Relaxed structures: Y8SbAs3Te4

One point defect at a time was put into Y8SbAs3Te4: Sb-on-Y antisite (next to 3 As and 3 Te); Te vacancy (site 1 of 2). The perfect cell has 32 atoms. Its lattice was held, and the atoms relaxed.

Y8SbAs3Te4 (R-3m), relaxed in r2SCAN:
{"group": "R-3m", "cell": {"a": 8.5, "c": 21.261}, "sites": [["As", "9e", 0, 0.5, 0], ["Sb", "3a", 0, 0, 0], ["Te", "3b", 0, 0, 0.5], ["Te", "9d", 0, 0.5, 0.5], ["Y", "6c", 0, 0, 0.2612], ["Y", "18h", 0.0123, 0.5062, 0.2591]]}

Y8SbAs3Te4 (R-3m), relaxed in PBEsol:
{"group": "R-3m", "cell": {"a": 8.385, "c": 20.97}, "sites": [["As", "9e", 0, 0.5, 0], ["Sb", "3a", 0, 0, 0], ["Te", "3b", 0, 0, 0.5], ["Te", "9d", 0, 0.5, 0.5], ["Y", "6c", 0, 0, 0.2607], ["Y", "18h", 0.0121, 0.506, 0.2585]]}

A neutral Sb-on-Y antisite (next to 3 As and 3 Te) in Y8SbAs3Te4 (R-3m), 32-atom cell, relaxed in r2SCAN:
{"group": "R3m", "cell": {"a": 8.5, "c": 42.523}, "sites": [["As", "9b", 0.1667, 0.3335, 0.3339], ["As", "9b", 0.1814, 0.3628, 0.8337], ["Sb", "3a", 0, 0, 0.0009], ["Sb", "3a", 0, 0, 0.5], ["Sb", "3a", 0, 0, 0.8514], ["Te", "3a", 0, 0, 0.2508], ["Te", "3a", 0, 0, 0.7499], ["Te", "9b", 0.0002, 0.5001, 0.2517], ["Te", "9b", 0.1703, 0.3406, 0.0836], ["Y", "3a", 0, 0, 0.1259], ["Y", "3a", 0, 0, 0.3692], ["Y", "3a", 0, 0, 0.6305], ["Y", "9b", 0.0061, 0.503, 0.8728], ["Y", "9b", 0.0112, 0.5056, 0.371], ["Y", "9b", 0.1712, 0.3424, 0.9629], ["Y", "9b", 0.1768, 0.3537, 0.4641]]}

A neutral Sb-on-Y antisite (next to 3 As and 3 Te) in Y8SbAs3Te4 (R-3m), 32-atom cell, relaxed in PBEsol:
{"group": "R3m", "cell": {"a": 8.385, "c": 41.939}, "sites": [["As", "9b", 0.0013, 0.5007, 0.9995], ["As", "9b", 0.0272, 0.5136, 0.4994], ["Sb", "3a", 0, 0, 0.1466], ["Sb", "3a", 0, 0, 0.5001], ["Sb", "3a", 0, 0, 0.9992], ["Te", "3a", 0, 0, 0.25], ["Te", "3a", 0, 0, 0.7493], ["Te", "9b", 0.0048, 0.5024, 0.7488], ["Te", "9b", 0.0082, 0.5041, 0.2497], ["Y", "3a", 0, 0, 0.37], ["Y", "3a", 0, 0, 0.6309], ["Y", "3a", 0, 0, 0.8744], ["Y", "9b", 0.0101, 0.505, 0.3705], ["Y", "9b", 0.0196, 0.5098, 0.8696], ["Y", "9b", 0.1692, 0.3385, 0.4602], ["Y", "9b", 0.1723, 0.3445, 0.962]]}

A neutral Te vacancy (site 1 of 2) in Y8SbAs3Te4 (R-3m), 32-atom cell, relaxed in r2SCAN:
{"group": "R-3m", "cell": {"a": 8.5, "c": 42.523}, "sites": [["As", "18h", 0.0016, 0.5008, 0.7505], ["Sb", "6c", 0, 0, 0.2472], ["Te", "3a", 0, 0, 0], ["Te", "9d", 0, 0.5, 0.5], ["Te", "9e", 0, 0.5, 0], ["Y", "6c", 0, 0, 0.1201], ["Y", "6c", 0, 0, 0.3818], ["Y", "18h", 0.0079, 0.504, 0.6199], ["Y", "18h", 0.0216, 0.5108, 0.1225]]}

A neutral Te vacancy (site 1 of 2) in Y8SbAs3Te4 (R-3m), 32-atom cell, relaxed in PBEsol:
{"group": "R-3m", "cell": {"a": 8.385, "c": 41.939}, "sites": [["As", "18h", 0.0006, 0.5003, 0.2506], ["Sb", "6c", 0, 0, 0.253], ["Te", "3b", 0, 0, 0.5], ["Te", "9d", 0, 0.5, 0.5], ["Te", "9e", 0, 0.5, 0], ["Y", "6c", 0, 0, 0.1187], ["Y", "6c", 0, 0, 0.3797], ["Y", "18h", 0.008, 0.504, 0.1202], ["Y", "18h", 0.0211, 0.5105, 0.6228]]}
